Relaxed structures: MgIn2

In MgIn2, every In atom was replaced by Ga, Sn or Pt. Each began in the structure of MgIn2, and the atoms and the lattice relaxed within its symmetry.

MgIn2 (P-62m), relaxed in PBEsol (our DFT code):
{"group": "P-62m", "cell": {"a": 5.618, "c": 5.27}, "sites": [["In", "1a", 0, 0, 0], ["In", "3g", 0, 0.6622, 0.5], ["Mg", "2c", "1/3", "2/3", 0]]}

MgIn2 (P-62m), relaxed in LDA (GPAW):
{"group": "P-62m", "cell": {"a": 5.581, "c": 5.102}, "sites": [["In", "1a", 0, 0, 0], ["In", "3g", 0, 0.658, 0.5], ["Mg", "2c", "1/3", "2/3", 0]]}

MgIn2 (P-62m), relaxed in r2SCAN+SOC (our DFT code):
{"group": "P-62m", "cell": {"a": 5.709, "c": 5.173}, "sites": [["In", "1a", 0, 0, 0], ["In", "3g", 0, 0.6565, 0.5], ["Mg", "2c", "1/3", "2/3", 0]]}

MgGa2 (P-62m), relaxed in r2SCAN (our DFT code):
{"group": "P-62m", "cell": {"a": 5.155, "c": 4.838}, "sites": [["Ga", "1a", 0, 0, 0], ["Ga", "3g", 0, 0.676, 0.5], ["Mg", "2c", "1/3", "2/3", 0]]}

MgGa2 (P-62m), relaxed in PBEsol (our DFT code):
{"group": "P-62m", "cell": {"a": 5.147, "c": 4.841}, "sites": [["Ga", "1a", 0, 0, 0], ["Ga", "3g", 0, 0.6756, 0.5], ["Mg", "2c", "1/3", "2/3", 0]]}

MgGa2 (P-62m), relaxed in LDA (GPAW):
{"group": "P-62m", "cell": {"a": 5.096, "c": 4.786}, "sites": [["Ga", "1a", 0, 0, 0], ["Ga", "3g", 0, 0.6746, 0.5], ["Mg", "2c", "1/3", "2/3", 0]]}

MgGa2 (P-62m), relaxed in r2SCAN+SOC (our DFT code):
{"group": "P-62m", "cell": {"a": 5.154, "c": 4.839}, "sites": [["Ga", "1a", 0, 0, 0], ["Ga", "3g", 0, 0.6761, 0.5], ["Mg", "2c", "1/3", "2/3", 0]]}

MgSn2 (P-62m), relaxed in r2SCAN (our DFT code):
{"group": "P-62m", "cell": {"a": 5.775, "c": 5.194}, "sites": [["Mg", "2c", "1/3", "2/3", 0], ["Sn", "1a", 0, 0, 0], ["Sn", "3g", 0, 0.6481, 0.5]]}

MgSn2 (P-62m), relaxed in PBEsol (our DFT code):
{"group": "P-62m", "cell": {"a": 5.719, "c": 5.206}, "sites": [["Mg", "2c", "1/3", "2/3", 0], ["Sn", "1a", 0, 0, 0], ["Sn", "3g", 0, 0.6529, 0.5]]}

MgSn2 (P-62m), relaxed in LDA (GPAW):
{"group": "P-62m", "cell": {"a": 5.667, "c": 5.133}, "sites": [["Mg", "2c", "1/3", "2/3", 0], ["Sn", "1a", 0, 0, 0], ["Sn", "3g", 0, 0.6516, 0.5]]}

MgSn2 (P-62m), relaxed in r2SCAN+SOC (our DFT code):
{"group": "P-62m", "cell": {"a": 5.776, "c": 5.191}, "sites": [["Mg", "2c", "1/3", "2/3", 0], ["Sn", "1a", 0, 0, 0], ["Sn", "3g", 0, 0.6476, 0.5]]}

MgPt2 (P-62m), relaxed in r2SCAN (our DFT code):
{"group": "P-62m", "cell": {"a": 4.859, "c": 4.528}, "sites": [["Mg", "2c", "1/3", "2/3", 0], ["Pt", "1a", 0, 0, 0], ["Pt", "3g", 0, 0.667, 0.5]]}

MgPt2 (P-62m), relaxed in PBEsol (our DFT code):
{"group": "P-62m", "cell": {"a": 4.831, "c": 4.523}, "sites": [["Mg", "2c", "1/3", "2/3", 0], ["Pt", "1a", 0, 0, 0], ["Pt", "3g", 0, 0.6678, 0.5]]}

MgPt2 (P-62m), relaxed in LDA (GPAW):
{"group": "P-62m", "cell": {"a": 4.792, "c": 4.481}, "sites": [["Mg", "2c", "1/3", "2/3", 0], ["Pt", "1a", 0, 0, 0], ["Pt", "3g", 0, 0.6674, 0.5]]}

MgPt2 (P-62m), relaxed in r2SCAN+SOC (our DFT code):
{"group": "P-62m", "cell": {"a": 4.852, "c": 4.532}, "sites": [["Mg", "2c", "1/3", "2/3", 0], ["Pt", "1a", 0, 0, 0], ["Pt", "3g", 0, 0.6679, 0.5]]}

MgSn2 (P-62m), held on the lattice of MgIn2, relaxed in r2SCAN (our DFT code):
{"group": "P-62m", "cell": {"a": 5.71, "c": 5.178}, "sites": [["Mg", "2c", "1/3", "2/3", 0], ["Sn", "1a", 0, 0, 0], ["Sn", "3g", 0, 0.6493, 0.5]]}

MgSn2 (P-62m), held on the lattice of MgIn2, relaxed in PBEsol (our DFT code):
{"group": "P-62m", "cell": {"a": 5.621, "c": 5.262}, "sites": [["Mg", "2c", "1/3", "2/3", 0], ["Sn", "1a", 0, 0, 0], ["Sn", "3g", 0, 0.6566, 0.5]]}

MgSn2 (P-62m), held on the lattice of MgIn2, relaxed in LDA (GPAW):
{"group": "P-62m", "cell": {"a": 5.564, "c": 5.14}, "sites": [["Mg", "2c", "1/3", "2/3", 0], ["Sn", "1a", 0, 0, 0], ["Sn", "3g", 0, 0.6539, 0.5]]}

MgSn2 (P-62m), held on the lattice of MgIn2, relaxed in r2SCAN+SOC (our DFT code):
{"group": "P-62m", "cell": {"a": 5.709, "c": 5.171}, "sites": [["Mg", "2c", "1/3", "2/3", 0], ["Sn", "1a", 0, 0, 0], ["Sn", "3g", 0, 0.6489, 0.5]]}
